Relaxed structures: MoRh2

In MoRh2, one Rh atom in 16 (site 1 of 2) was replaced by Fe or Pt. All runs used one cell of 24 atoms, in which the atoms and the lattice relaxed.

MoRh2 (Pnma), relaxed in r2SCAN+rVV10:
{"group": "Pnma", "cell": {"a": 4.736, "b": 4.329, "c": 8.239}, "sites": [["Mo", "4c", 0.1699, 0.75, 0.156], ["Rh", "4c", 0.1595, 0.75, 0.8293], ["Rh", "4c", 0.1664, 0.75, 0.4931]]}

Fe substituting for Rh (site 1 of 2) in MoRh2 (Pnma), 1 in 16, relaxed in r2SCAN:
24
Lattice="-4.7435 4.3197 -0.0024 4.7435 4.3197 0.0024 -0.0041 4.3197 -8.238" pbc="T T T"
Rh -3.17 7.552 -8.179
Rh 1.573 7.567 -8.177
Mo 3.925 7.54 -6.931
Mo -0.819 7.579 -6.933
Rh 0.776 5.4 -6.816
Rh 0.728 9.719 -6.802
Fe -1.644 9.719 -5.551
Rh -1.616 5.4 -5.529
Mo 1.598 7.523 -5.404
Mo -3.145 7.596 -5.406
Rh -0.796 3.211 -4.197
Rh -0.796 7.588 -4.197
Rh 0.791 5.4 -4.069
Rh 0.785 9.719 -4.076
Mo 3.175 5.4 -2.874
Mo -1.569 5.4 -2.843
Rh 1.616 3.235 -2.708
Rh 1.616 7.564 -2.708
Rh -0.757 3.245 -1.413
Rh -0.757 7.555 -1.413
Mo -3.943 5.4 -1.281
Mo 0.806 5.4 -1.276
Rh 3.164 5.4 -0.055
Rh -1.589 5.4 -0.021

Fe substituting for Rh (site 1 of 2) in MoRh2 (Pnma), 1 in 16, relaxed in PBEsol:
24
Lattice="-4.7152 4.3008 -0.0018 4.7152 4.3008 0.0018 -0.0031 4.3008 -8.1947" pbc="T T T"
Rh -3.15 7.52 -8.142
Rh 1.565 7.533 -8.14
Mo -0.809 7.545 -6.889
Mo 3.907 7.507 -6.887
Rh 0.777 5.376 -6.783
Rh 0.733 9.677 -6.771
Rh -1.601 5.376 -5.497
Fe -1.626 9.677 -5.52
Mo 1.588 7.492 -5.383
Mo -3.127 7.561 -5.384
Rh -0.792 3.198 -4.168
Rh -0.792 7.554 -4.168
Rh 0.787 5.376 -4.055
Rh 0.78 9.677 -4.061
Mo -1.561 5.376 -2.82
Mo 3.154 5.376 -2.846
Rh 1.599 3.222 -2.698
Rh 1.599 7.53 -2.698
Rh -0.759 3.229 -1.402
Rh -0.759 7.523 -1.402
Mo -3.92 5.376 -1.282
Mo 0.799 5.376 -1.279
Rh -1.577 5.376 -0.014
Rh 3.145 5.376 -0.047

Fe substituting for Rh (site 1 of 2) in MoRh2 (Pnma), 1 in 16, relaxed in r2SCAN+rVV10:
24
Lattice="-4.728 4.3105 -0.0019 4.728 4.3105 0.0019 -0.0033 4.3105 -8.2133" pbc="T T T"
Rh -3.159 7.536 -8.156
Rh 1.569 7.551 -8.154
Mo 3.914 7.525 -6.909
Mo -0.814 7.562 -6.911
Rh 0.776 5.388 -6.796
Rh 0.728 9.699 -6.782
Rh -1.608 5.388 -5.512
Fe -1.634 9.699 -5.532
Mo 1.593 7.508 -5.39
Mo -3.135 7.579 -5.392
Rh -0.793 3.205 -4.182
Rh -0.793 7.571 -4.182
Rh 0.789 5.388 -4.06
Rh 0.781 9.699 -4.066
Mo 3.163 5.388 -2.863
Mo -1.564 5.388 -2.832
Rh 1.608 3.228 -2.701
Rh 1.608 7.548 -2.701
Rh -0.757 3.237 -1.408
Rh -0.757 7.539 -1.408
Mo -3.93 5.388 -1.279
Mo 0.802 5.388 -1.274
Rh 3.154 5.388 -0.053
Rh -1.583 5.388 -0.019

Pt substituting for Rh (site 1 of 2) in MoRh2 (Pnma), 1 in 16, relaxed in r2SCAN:
24
Lattice="-4.7519 4.3513 -0.0008 4.7519 4.3513 0.0008 -0.0014 4.3513 -8.2743" pbc="T T T"
Rh -3.169 7.615 -8.218
Rh 1.583 7.614 -8.217
Mo -0.807 7.602 -6.995
Mo 3.945 7.628 -6.994
Rh 0.75 5.439 -6.871
Rh 0.764 9.79 -6.871
Rh -1.621 5.439 -5.546
Pt -1.615 9.79 -5.547
Mo -3.197 7.595 -5.427
Mo 1.555 7.635 -5.426
Rh -0.792 3.267 -4.194
Rh -0.792 7.611 -4.194
Rh 0.787 5.439 -4.071
Rh 0.794 9.79 -4.07
Mo -1.562 5.439 -2.847
Mo 3.181 5.439 -2.824
Rh 1.619 3.261 -2.725
Rh 1.619 7.617 -2.725
Rh -0.757 3.264 -1.41
Rh -0.757 7.614 -1.41
Mo -3.944 5.439 -1.288
Mo 0.814 5.439 -1.289
Rh -1.583 5.439 -0.071
Rh 3.171 5.439 -0.059

Pt substituting for Rh (site 1 of 2) in MoRh2 (Pnma), 1 in 16, relaxed in PBEsol:
24
Lattice="-4.7244 4.3315 -0.0009 4.7244 4.3315 0.0009 -0.0016 4.3315 -8.2303" pbc="T T T"
Rh -3.151 7.58 -8.181
Rh 1.574 7.58 -8.18
Mo -0.8 7.568 -6.949
Mo 3.924 7.593 -6.948
Rh 0.752 5.414 -6.838
Rh 0.765 9.746 -6.837
Rh -1.605 5.414 -5.514
Pt -1.6 9.746 -5.514
Mo -3.176 7.561 -5.406
Mo 1.548 7.599 -5.405
Rh -0.788 3.253 -4.164
Rh -0.788 7.576 -4.164
Rh 0.784 5.414 -4.057
Rh 0.79 9.746 -4.055
Mo -1.556 5.414 -2.824
Mo 3.161 5.414 -2.803
Rh 1.603 3.247 -2.713
Rh 1.603 7.582 -2.713
Rh -0.759 3.249 -1.4
Rh -0.759 7.58 -1.4
Mo -3.924 5.414 -1.29
Mo 0.806 5.414 -1.29
Rh -1.574 5.414 -0.064
Rh 3.152 5.414 -0.053

Pt substituting for Rh (site 1 of 2) in MoRh2 (Pnma), 1 in 16, relaxed in r2SCAN+rVV10:
24
Lattice="-4.7366 4.341 -0.0008 4.7366 4.341 0.0008 -0.0015 4.341 -8.2497" pbc="T T T"
Rh -3.158 7.597 -8.196
Rh 1.578 7.596 -8.195
Mo -0.804 7.584 -6.972
Mo 3.933 7.609 -6.971
Rh 0.75 5.426 -6.851
Rh 0.763 9.767 -6.851
Rh -1.613 5.426 -5.529
Pt -1.608 9.767 -5.53
Mo -3.186 7.577 -5.413
Mo 1.55 7.617 -5.412
Rh -0.789 3.26 -4.179
Rh -0.789 7.593 -4.179
Rh 0.785 5.426 -4.062
Rh 0.791 9.767 -4.06
Mo -1.558 5.426 -2.837
Mo 3.17 5.426 -2.814
Rh 1.611 3.254 -2.718
Rh 1.611 7.599 -2.718
Rh -0.757 3.256 -1.406
Rh -0.757 7.596 -1.406
Mo -3.932 5.426 -1.287
Mo 0.81 5.426 -1.287
Rh -1.578 5.426 -0.068
Rh 3.16 5.426 -0.057
